Relaxed structures from a DFT study of interstitial Mg in AlN (P63mc)

They can include metastable forms, forms that only their symmetry keeps from distorting, and reference structures, such as a clean host or a free molecule. Many lattices were held, and may come from another functional.

A supercell with the defect (36 Al, 1 Mg and 36 N atoms, charge +2), relaxed in r2SCAN:
73
Lattice="9.3154 0 0 4.6577 8.0673 0 0 0 9.952" pbc="T T T"
Al 6.21 1.796 0.012
Al 4.662 4.484 0.024
Al 7.759 4.484 0.024
Al 6.21 7.166 0.024
Al 9.312 7.169 0.012
Al 12.424 7.169 0.012
Mg 1.552 2.689 0.944
N 3.081 1.803 1.871
N 6.208 1.792 1.903
N 9.335 1.803 1.871
N 4.67 4.488 1.916
N 7.746 4.488 1.916
N 10.866 4.454 1.871
N 6.208 7.152 1.916
N 9.311 7.168 1.903
N 12.42 7.168 1.903
Al 4.659 0.895 2.499
Al 7.761 0.895 2.499
Al 6.21 3.589 2.512
Al 4.661 6.272 2.512
Al 7.759 6.272 2.512
Al 10.868 6.276 2.499
Al 1.552 0.799 2.596
Al 3.189 3.633 2.596
Al 9.232 3.633 2.596
N 1.555 0.894 4.448
N 4.65 0.904 4.387
N 7.776 0.904 4.387
N 3.111 3.589 4.448
N 6.213 3.595 4.403
N 9.315 3.589 4.448
N 4.667 6.273 4.403
N 7.758 6.273 4.403
N 10.87 6.265 4.387
Al 3.112 1.789 5.021
Al 6.21 1.8 4.963
Al 9.308 1.789 5.021
Al 4.673 4.49 5.022
Al 7.748 4.49 5.022
Al 10.868 4.49 5.021
Al 6.21 7.154 5.022
Al 9.309 7.167 4.963
Al 12.427 7.167 4.963
N 3.11 1.786 6.926
N 6.208 1.801 6.851
N 9.306 1.786 6.926
N 4.655 4.479 6.916
N 7.761 4.479 6.916
N 10.865 4.488 6.926
N 6.208 7.17 6.916
N 9.304 7.163 6.851
N 12.427 7.163 6.851
Al 4.691 0.877 7.411
Al 7.729 0.877 7.411
Al 10.868 6.313 7.411
Al 1.552 0.892 7.473
Al 3.108 3.587 7.473
Al 6.21 3.581 7.48
Al 9.312 3.587 7.473
Al 4.654 6.276 7.48
Al 7.766 6.276 7.48
N 4.747 0.848 9.308
N 7.678 0.848 9.308
N 10.87 6.377 9.308
N 1.555 0.95 9.414
N 3.063 3.562 9.414
N 6.213 3.58 9.383
N 9.362 3.562 9.414
N 4.654 6.28 9.382
N 7.771 6.28 9.382
Al 3.273 1.696 9.793
Al 9.148 1.696 9.793
Al 10.868 4.675 9.793

A supercell with the defect (96 Al, 1 Mg and 96 N atoms, charge +2), relaxed in r2SCAN:
193
Lattice="12.4205 0 0 6.2102 10.7565 0 0 0 14.928" pbc="T T T"
Al 6.251 1.792 0.006
Al 9.275 1.792 0.006
Al 4.665 4.486 0.017
Al 7.763 4.485 0.005
Al 10.86 4.486 0.017
Al 6.213 7.169 0.005
Al 9.312 7.169 0.005
Al 12.4 7.207 0.006
Al 15.546 7.207 0.006
Al 10.889 9.824 0.006
Al 17.057 9.825 0.006
Al 7.763 9.851 0.017
Al 13.973 9.86 0
Mg 1.553 2.689 0.915
N 3.083 1.805 1.858
N 6.204 1.794 1.901
N 9.32 1.794 1.901
N 12.442 1.805 1.858
N 4.678 4.493 1.912
N 7.762 4.482 1.902
N 10.847 4.494 1.912
N 13.973 4.456 1.858
N 6.21 7.17 1.902
N 9.314 7.17 1.902
N 12.421 7.165 1.901
N 15.524 7.165 1.901
N 7.762 9.835 1.912
N 10.863 9.863 1.901
N 13.973 9.86 1.9
N 17.082 9.863 1.901
Al 4.663 0.893 2.499
Al 7.763 0.892 2.501
Al 10.863 0.893 2.499
Al 6.227 3.587 2.506
Al 9.298 3.587 2.506
Al 4.667 6.289 2.506
Al 7.763 6.274 2.5
Al 10.858 6.289 2.506
Al 13.973 6.281 2.499
Al 6.203 8.948 2.506
Al 9.323 8.948 2.506
Al 12.424 8.966 2.502
Al 15.522 8.966 2.501
Al 1.553 0.796 2.584
Al 3.191 3.635 2.584
Al 12.334 3.636 2.584
N 1.553 0.893 4.43
N 4.647 0.903 4.389
N 7.763 0.899 4.393
N 10.88 0.903 4.389
N 3.108 3.587 4.43
N 6.209 3.586 4.399
N 9.317 3.587 4.399
N 12.418 3.588 4.431
N 4.658 6.274 4.4
N 7.763 6.275 4.395
N 10.868 6.274 4.4
N 13.973 6.262 4.389
N 6.212 8.965 4.399
N 9.315 8.965 4.399
N 12.419 8.963 4.394
N 15.528 8.963 4.394
Al 3.111 1.789 5.026
Al 6.21 1.794 4.992
Al 9.316 1.794 4.992
Al 12.415 1.79 5.026
Al 4.673 4.491 5.018
Al 7.763 4.484 4.994
Al 10.852 4.491 5.018
Al 13.973 4.488 5.026
Al 6.212 7.17 4.994
Al 9.313 7.17 4.994
Al 12.42 7.17 4.992
Al 15.526 7.17 4.992
Al 7.763 9.842 5.018
Al 10.867 9.86 4.992
Al 13.973 9.86 4.985
Al 17.079 9.86 4.992
N 3.103 1.793 6.91
N 6.206 1.792 6.887
N 9.319 1.792 6.887
N 12.422 1.793 6.91
N 4.656 4.481 6.903
N 7.762 4.482 6.888
N 10.869 4.481 6.903
N 13.973 4.48 6.911
N 6.21 7.17 6.888
N 9.315 7.17 6.888
N 12.422 7.167 6.887
N 15.523 7.167 6.887
N 7.762 9.861 6.903
N 10.865 9.863 6.887
N 13.973 9.86 6.876
N 17.08 9.863 6.887
Al 1.553 0.894 7.501
Al 4.661 0.895 7.487
Al 7.763 0.894 7.466
Al 10.865 0.895 7.487
Al 3.107 3.587 7.501
Al 6.214 3.586 7.481
Al 9.312 3.586 7.481
Al 12.418 3.587 7.501
Al 4.66 6.277 7.481
Al 7.763 6.274 7.48
Al 10.866 6.277 7.481
Al 13.973 6.278 7.487
Al 6.209 8.96 7.481
Al 9.317 8.96 7.481
Al 12.423 8.965 7.466
Al 15.524 8.965 7.466
N 1.553 0.899 9.404
N 4.658 0.897 9.387
N 7.763 0.895 9.361
N 10.868 0.897 9.387
N 3.104 3.585 9.404
N 6.211 3.589 9.377
N 9.315 3.589 9.377
N 12.423 3.585 9.404
N 4.661 6.274 9.377
N 7.763 6.275 9.378
N 10.865 6.274 9.377
N 13.974 6.275 9.387
N 6.214 8.962 9.377
N 9.313 8.962 9.377
N 12.423 8.965 9.361
N 15.524 8.965 9.361
Al 6.22 1.796 9.946
Al 9.306 1.796 9.946
Al 12.412 7.178 9.946
Al 15.534 7.178 9.946
Al 10.87 9.85 9.946
Al 17.076 9.85 9.946
Al 13.973 9.86 9.947
Al 3.11 1.79 9.973
Al 12.416 1.79 9.973
Al 4.663 4.485 9.966
Al 7.763 4.485 9.963
Al 10.863 4.485 9.966
Al 13.973 4.487 9.973
Al 6.213 7.169 9.963
Al 9.313 7.169 9.963
Al 7.763 9.854 9.966
N 6.224 1.799 11.841
N 9.301 1.799 11.841
N 12.407 7.179 11.841
N 15.538 7.179 11.841
N 10.869 9.844 11.841
N 17.077 9.844 11.841
N 3.117 1.785 11.899
N 12.408 1.785 11.899
N 4.655 4.48 11.875
N 7.762 4.483 11.865
N 10.87 4.48 11.875
N 13.973 4.495 11.899
N 6.211 7.169 11.865
N 9.313 7.169 11.865
N 7.762 9.862 11.875
N 13.973 9.86 11.851
Al 1.553 0.89 12.434
Al 4.704 0.87 12.383
Al 7.763 0.894 12.432
Al 10.822 0.87 12.383
Al 3.11 3.588 12.434
Al 6.215 3.585 12.442
Al 9.31 3.585 12.442
Al 12.415 3.588 12.434
Al 4.66 6.279 12.442
Al 7.763 6.275 12.447
Al 10.866 6.279 12.441
Al 13.973 6.328 12.383
Al 6.207 8.96 12.441
Al 9.319 8.96 12.441
Al 12.422 8.965 12.432
Al 15.524 8.965 12.432
N 4.769 0.832 14.285
N 10.758 0.833 14.285
N 7.763 0.891 14.334
N 6.202 3.58 14.347
N 9.324 3.58 14.347
N 4.649 6.271 14.347
N 7.763 6.275 14.347
N 10.878 6.271 14.347
N 13.973 6.403 14.285
N 6.21 8.974 14.347
N 9.317 8.974 14.347
N 12.426 8.967 14.334
N 15.521 8.967 14.334
N 1.553 0.949 14.382
N 3.06 3.559 14.382
N 12.467 3.559 14.382
Al 3.289 1.686 14.76
Al 12.237 1.687 14.76
Al 13.973 4.694 14.76

A supercell with the defect (36 Al, 1 Mg and 36 N atoms, charge +2), relaxed in HSE06 with r2SCAN's correction to the forces for the k-mesh:
73
Lattice="9.3133 0 0 4.6567 8.0656 0 0 0 9.9491" pbc="T T T"
Al 6.209 1.796 0.012
Al 4.661 4.483 0.024
Al 7.757 4.483 0.024
Al 6.209 7.165 0.023
Al 9.31 7.168 0.012
Al 12.421 7.168 0.012
Mg 1.552 2.688 0.944
N 3.081 1.802 1.872
N 6.206 1.792 1.903
N 9.332 1.802 1.872
N 4.668 4.487 1.915
N 7.745 4.486 1.915
N 10.863 4.454 1.872
N 6.206 7.151 1.915
N 9.309 7.166 1.903
N 12.417 7.166 1.903
Al 4.659 0.894 2.499
Al 7.759 0.894 2.499
Al 6.209 3.588 2.511
Al 4.66 6.271 2.511
Al 7.758 6.271 2.511
Al 10.865 6.275 2.499
Al 1.552 0.799 2.596
Al 3.188 3.633 2.596
Al 9.229 3.633 2.596
N 1.555 0.894 4.447
N 4.649 0.904 4.385
N 7.774 0.904 4.385
N 3.11 3.589 4.447
N 6.211 3.595 4.401
N 9.313 3.589 4.447
N 4.666 6.271 4.401
N 7.757 6.271 4.401
N 10.868 6.263 4.385
Al 3.112 1.788 5.02
Al 6.209 1.8 4.961
Al 9.306 1.788 5.02
Al 4.672 4.489 5.02
Al 7.747 4.489 5.02
Al 10.866 4.489 5.02
Al 6.209 7.152 5.02
Al 9.307 7.165 4.961
Al 12.425 7.165 4.961
N 6.206 1.8 6.849
N 9.302 7.162 6.849
N 12.424 7.162 6.849
N 3.109 1.786 6.924
N 9.304 1.786 6.924
N 4.653 4.478 6.914
N 7.759 4.478 6.914
N 10.863 4.486 6.924
N 6.206 7.168 6.914
Al 4.69 0.876 7.408
Al 7.727 0.876 7.408
Al 10.865 6.311 7.408
Al 1.552 0.892 7.469
Al 3.108 3.586 7.47
Al 6.209 3.58 7.477
Al 9.31 3.586 7.469
Al 4.653 6.275 7.477
Al 7.765 6.275 7.477
N 4.746 0.848 9.306
N 7.677 0.848 9.306
N 10.868 6.375 9.306
N 1.555 0.949 9.411
N 3.063 3.561 9.411
N 6.211 3.58 9.38
N 9.36 3.561 9.411
N 4.653 6.279 9.38
N 7.77 6.279 9.38
Al 3.272 1.696 9.791
Al 9.146 1.696 9.791
Al 10.866 4.674 9.792

A supercell with the defect (36 Al, 1 Mg and 36 N atoms, charge +2), relaxed in PBEsol with r2SCAN's correction to the forces for the k-mesh:
73
Lattice="9.3391 0 0 4.6695 8.0879 0 0 0 9.9644" pbc="T T T"
Al 6.226 1.802 0.013
Al 4.672 4.495 0.022
Al 7.78 4.495 0.022
Al 6.226 7.186 0.022
Al 9.335 7.187 0.013
Al 12.456 7.187 0.013
Mg 1.556 2.696 0.944
N 3.09 1.807 1.874
N 6.223 1.797 1.908
N 9.357 1.807 1.874
N 4.682 4.499 1.918
N 7.765 4.499 1.918
N 10.893 4.467 1.874
N 6.223 7.169 1.918
N 9.335 7.186 1.908
N 12.451 7.186 1.908
Al 4.67 0.898 2.501
Al 7.782 0.898 2.501
Al 6.226 3.598 2.514
Al 4.673 6.288 2.514
Al 7.779 6.288 2.514
Al 10.895 6.291 2.501
Al 1.556 0.801 2.601
Al 3.197 3.643 2.601
Al 9.254 3.643 2.601
N 4.661 0.907 4.393
N 7.796 0.907 4.393
N 6.229 3.606 4.409
N 4.68 6.288 4.409
N 7.778 6.288 4.409
N 10.898 6.28 4.394
N 1.559 0.897 4.458
N 3.119 3.599 4.458
N 9.339 3.599 4.458
Al 3.121 1.793 5.029
Al 6.226 1.806 4.966
Al 9.332 1.793 5.029
Al 4.685 4.502 5.028
Al 7.768 4.502 5.028
Al 10.896 4.502 5.029
Al 6.226 7.172 5.028
Al 9.332 7.185 4.966
Al 12.46 7.185 4.966
N 3.118 1.79 6.938
N 6.223 1.807 6.858
N 9.329 1.79 6.938
N 4.666 4.49 6.927
N 7.78 4.49 6.927
N 10.893 4.499 6.938
N 6.223 7.187 6.927
N 9.326 7.18 6.858
N 12.46 7.18 6.858
Al 4.704 0.878 7.416
Al 7.747 0.878 7.416
Al 10.895 6.33 7.416
Al 1.556 0.894 7.483
Al 3.116 3.596 7.483
Al 6.226 3.589 7.489
Al 9.335 3.596 7.483
Al 4.665 6.292 7.489
Al 7.786 6.292 7.489
N 4.766 0.847 9.317
N 7.692 0.847 9.317
N 10.898 6.401 9.317
N 1.559 0.953 9.427
N 3.07 3.571 9.427
N 6.229 3.59 9.395
N 9.387 3.57 9.427
N 4.666 6.296 9.395
N 7.791 6.296 9.395
Al 3.285 1.698 9.801
Al 9.168 1.698 9.801
Al 10.896 4.692 9.801
